Relaxed structures: Nb2InC

In Nb2InC, every In atom was replaced by Al, Ga or Sn. Each began in the structure of Nb2InC, and the atoms and the lattice relaxed within its symmetry.

Nb2SnC (P63/mmc), relaxed in PBEsol (VASP):
{"group": "P6_3/mmc", "cell": {"a": 3.231, "c": 13.747}, "sites": [["C", "2a", 0, 0, 0], ["Nb", "4f", "1/3", "2/3", 0.0828], ["Sn", "2d", "1/3", "2/3", 0.75]]}

Nb2AlC (P63/mmc), held on the lattice of Nb2InC, relaxed in PBEsol (VASP):
{"group": "P6_3/mmc", "cell": {"a": 3.158, "c": 14.332}, "sites": [["Al", "2d", "1/3", "2/3", 0.75], ["C", "2a", 0, 0, 0], ["Nb", "4f", "1/3", "2/3", 0.0859]]}
